Orthorhombic BaCaZrNbO6 from first principles

This crystal was built from BaCaTi2O6 (Cm; itself made from BaTiO3 by substitution) by replacing Ti by Nb, then making a 2 + 2 superlattice of Nb and Zr (100) planes (on the ordered crystal's own axes).

The geometry is from r2SCAN (VASP, 520 eV cutoff) under symmetry constraints. Values from the machine-learned potential MACE-MPA-0 follow a separate relaxation.

Computing times, on virtual CPUs of a shared server
Method | k-points | One run
r2SCAN (VASP) | 8×8×2 | 2.7 min on 16 CPUs
LAK (VASP) | 8×8×2 | 10 min on 16 CPUs
MACE-MPA-0 | n/a | under 1 s on 1 CPU
One run is the wall time to compute the 20-atom cell from scratch, at fixed geometry with those k-points, plus any analysis of its bands, orbitals and charges, which differs between methods.

A machine-learned potential finds that this structure, once disturbed, distorts and gains at least 6 meV per atom. The density of states is a broadened average over interpolated bands, and can be 20% or more from the value at the Fermi level itself.

Property | Method and value
Formation energy (eV/atom) | r2SCAN gives −3.324, MACE-MPA-0 gives −3.092
Volume per atom (Å³) | r2SCAN gives 13.90, MACE-MPA-0 gives 14.40
Density of states within 0.4 eV of E_F (states/eV per atom) | r2SCAN gives 0.14

It has no band gap in r2SCAN, and the states at the Fermi level are mainly Nb d.

At 0 K, MACE-MPA-0 finds it unstable, with imaginary vibration at the zone centre (down to 95i cm⁻¹).

data_BaCaZrNbO6
_symmetry_space_group_name_H-M 'Amm2'
_symmetry_Int_Tables_number 38
_cell_length_a 16.441
_cell_length_b 5.78
_cell_length_c 5.851
_cell_angle_alpha 90
_cell_angle_beta 90
_cell_angle_gamma 90
loop_
_atom_site_label
_atom_site_fract_x
_atom_site_fract_y
_atom_site_fract_z
O1 0.1326 0.2368 0.2255
O2 0.3737 0.2474 0.2382
O3 0.2546 0 0.4739
O4 0.5 0 0.4944
O5 0 0 0.4925
Ca1 0.2531 0 0.0618
Zr1 0.1297 0 0.4971
Nb1 0.3762 0 0.4933
Ba1 0.5 0 0.9915
Ba2 0 0 0.9988